Relaxed structures: Mg4La3Sc

One point defect at a time was put into Mg4La3Sc: Mg vacancy (9-fold site); La-on-Mg antisite (9-fold site); La vacancy (next to 6 La and 8 Mg). The perfect cell has 32 atoms. Its lattice was held, and the atoms relaxed.

Mg4La3Sc (P4/mmm), relaxed in PBEsol (VASP):
{"group": "P4/mmm", "cell": {"a": 3.791, "c": 15.533}, "sites": [["La", "1a", 0, 0, 0], ["La", "2g", 0, 0, 0.2622], ["Mg", "2h", 0.5, 0.5, 0.1305], ["Mg", "2h", 0.5, 0.5, 0.3959], ["Sc", "1b", 0, 0, 0.5]]}

A neutral Mg vacancy (9-fold site) in Mg4La3Sc (P4/mmm), 32-atom cell, relaxed in r2SCAN (VASP):
{"group": "I4mm", "cell": {"a": 7.677, "c": 31.784}, "sites": [["La", "8c", 0.2366, 0.2366, 0.3834], ["La", "8c", 0.2393, 0.2393, 0.7506], ["La", "8c", 0.2418, 0.2418, 0.1176], ["Mg", "2a", 0, 0, 0.0457], ["Mg", "2a", 0, 0, 0.1897], ["Mg", "2a", 0, 0, 0.3108], ["Mg", "2a", 0, 0, 0.557], ["Mg", "2a", 0, 0, 0.6792], ["Mg", "2a", 0, 0, 0.8229], ["Mg", "2a", 0, 0, 0.9468], ["Mg", "4b", 0, 0.5, 0.0498], ["Mg", "4b", 0, 0.5, 0.1846], ["Mg", "4b", 0, 0.5, 0.3171], ["Mg", "4b", 0, 0.5, 0.4488], ["Sc", "8c", 0.2389, 0.2389, 0.4983]]}

A neutral Mg vacancy (9-fold site) in Mg4La3Sc (P4/mmm), 32-atom cell, relaxed in PBEsol (VASP):
{"group": "I4mm", "cell": {"a": 7.583, "c": 31.066}, "sites": [["La", "8c", 0.2373, 0.2373, 0.3834], ["La", "8c", 0.2409, 0.2409, 0.7506], ["La", "8c", 0.2427, 0.2427, 0.1176], ["Mg", "2a", 0, 0, 0.0461], ["Mg", "2a", 0, 0, 0.1892], ["Mg", "2a", 0, 0, 0.3109], ["Mg", "2a", 0, 0, 0.5573], ["Mg", "2a", 0, 0, 0.6797], ["Mg", "2a", 0, 0, 0.8227], ["Mg", "2a", 0, 0, 0.9464], ["Mg", "4b", 0, 0.5, 0.0505], ["Mg", "4b", 0, 0.5, 0.1845], ["Mg", "4b", 0, 0.5, 0.3172], ["Mg", "4b", 0, 0.5, 0.4481], ["Sc", "8c", 0.2362, 0.2362, 0.4982]]}

A neutral La-on-Mg antisite (9-fold site) in Mg4La3Sc (P4/mmm), 32-atom cell, relaxed in r2SCAN (VASP):
{"group": "I4mm", "cell": {"a": 7.677, "c": 31.784}, "sites": [["La", "2a", 0, 0, 0.4287], ["La", "8c", 0.2364, 0.2364, 0.8808], ["La", "8c", 0.2428, 0.2428, 0.2493], ["La", "8c", 0.2431, 0.2431, 0.6194], ["Mg", "2a", 0, 0, 0.0556], ["Mg", "2a", 0, 0, 0.1807], ["Mg", "2a", 0, 0, 0.3197], ["Mg", "2a", 0, 0, 0.5498], ["Mg", "2a", 0, 0, 0.689], ["Mg", "2a", 0, 0, 0.8093], ["Mg", "2a", 0, 0, 0.9528], ["Mg", "4b", 0, 0.5, 0.0527], ["Mg", "4b", 0, 0.5, 0.1848], ["Mg", "4b", 0, 0.5, 0.3152], ["Mg", "4b", 0, 0.5, 0.4497], ["Sc", "8c", 0.2451, 0.2451, 0.003]]}

A neutral La-on-Mg antisite (9-fold site) in Mg4La3Sc (P4/mmm), 32-atom cell, relaxed in PBEsol (VASP):
{"group": "I4mm", "cell": {"a": 7.583, "c": 31.066}, "sites": [["La", "2a", 0, 0, 0.4294], ["La", "8c", 0.2391, 0.2391, 0.8809], ["La", "8c", 0.2445, 0.2445, 0.6194], ["La", "8c", 0.2449, 0.2449, 0.2493], ["Mg", "2a", 0, 0, 0.0559], ["Mg", "2a", 0, 0, 0.1817], ["Mg", "2a", 0, 0, 0.3183], ["Mg", "2a", 0, 0, 0.5505], ["Mg", "2a", 0, 0, 0.688], ["Mg", "2a", 0, 0, 0.8107], ["Mg", "2a", 0, 0, 0.9515], ["Mg", "4b", 0, 0.5, 0.0534], ["Mg", "4b", 0, 0.5, 0.1848], ["Mg", "4b", 0, 0.5, 0.3152], ["Mg", "4b", 0, 0.5, 0.4488], ["Sc", "8c", 0.2456, 0.2456, 0.0027]]}

A neutral La vacancy (next to 6 La and 8 Mg) in Mg4La3Sc (P4/mmm), 32-atom cell, relaxed in r2SCAN (VASP):
{"group": "I4/mmm", "cell": {"a": 7.677, "c": 31.784}, "sites": [["La", "2b", 0, 0, 0.5], ["La", "4c", 0, 0.5, 0], ["La", "4e", 0, 0, 0.135], ["La", "4e", 0, 0, 0.3752], ["La", "8g", 0, 0.5, 0.1293], ["Mg", "16m", 0.2248, 0.2248, 0.0612], ["Mg", "16m", 0.2396, 0.2396, 0.3018], ["Sc", "4d", 0, 0.5, 0.25], ["Sc", "4e", 0, 0, 0.2475]]}

A neutral La vacancy (next to 6 La and 8 Mg) in Mg4La3Sc (P4/mmm), 32-atom cell, relaxed in PBEsol (VASP):
{"group": "I4/mmm", "cell": {"a": 7.583, "c": 31.066}, "sites": [["La", "2b", 0, 0, 0.5], ["La", "4c", 0, 0.5, 0], ["La", "4e", 0, 0, 0.1347], ["La", "4e", 0, 0, 0.3752], ["La", "8g", 0, 0.5, 0.1292], ["Mg", "16m", 0.2264, 0.2264, 0.061], ["Mg", "16m", 0.2409, 0.2409, 0.3026], ["Sc", "4d", 0, 0.5, 0.25], ["Sc", "4e", 0, 0, 0.2477]]}
